Computed properties of Ti8Al2BiSb (P-1)

Ti8Al2BiSb was built from Ti4AlSb (C2/m) by replacing 50% of the Sb by Bi in an ordered pattern.

r2SCAN: meta-GGA DFT (our DFT code), gave the structure
HSE06: hybrid DFT (our DFT code), relaxed for itself
PBEsol: plane-wave DFT (our DFT code), relaxed for itself

Computing times, on virtual CPUs of a shared AMD EPYC server
Method | k-points | One run
r2SCAN (our DFT code) | 7×6×5 | 3.1 min on 1 CPU
PBEsol (our DFT code) | 7×6×5 | 1.8 min on 1 CPU
revTPSS (VASP) | 7×6×5 | not given
HISS (our DFT code) | 7×6×5 | 2.5 min on 8 CPUs
HSE06 (our DFT code) | 7×6×5 | 2.1 min on 8 CPUs
One run is the wall time to compute the 12-atom cell from scratch, at fixed geometry with those k-points, plus any analysis of its bands, orbitals and charges, which differs between methods.

HSE06 tends to make a metal's bands too wide and its moments too large, so a GGA is often nearer to measurement. The density of states is a broadened average over interpolated bands, and can be 20% or more from the value at the Fermi level itself.

data_Ti8Al2BiSb
_symmetry_space_group_name_H-M 'P-1'
_symmetry_Int_Tables_number 2
_cell_length_a 5.139
_cell_length_b 6.809
_cell_length_c 7.28
_cell_angle_alpha 117.1
_cell_angle_beta 94.04
_cell_angle_gamma 106.42
loop_
_atom_site_label
_atom_site_fract_x
_atom_site_fract_y
_atom_site_fract_z
Al1 0.2494 0.2498 0.2484
Ti1 0.594 0.257 0.5792
Ti2 0.0916 0.7505 0.0744
Ti3 0.668 0.0051 0.159
Ti4 0.174 0.5103 0.6625
Bi1 0 0 0.5
Sb1 0.5 0.5 0

Formation energy (eV/atom): r2SCAN gives −0.311, HSE06 gives −0.321, PBEsol gives −0.308
Volume per atom (Å³): r2SCAN gives 17.63, HSE06 gives 17.42, PBEsol gives 17.21
Bulk modulus (GPa): PBEsol gives 121
Density of states within 0.4 eV of E_F (states/eV per atom): r2SCAN gives 0.81, HSE06 gives 0.59, PBEsol gives 0.91
Shear modulus (GPa): PBEsol gives 64
Debye temperature from elasticity (K): PBEsol gives 414

It has no band gap in r2SCAN, and the states at the Fermi level are mainly Ti d. It has none in HISS or HSE06 either.

At 0 K, r2SCAN finds no imaginary vibration at the zone centre.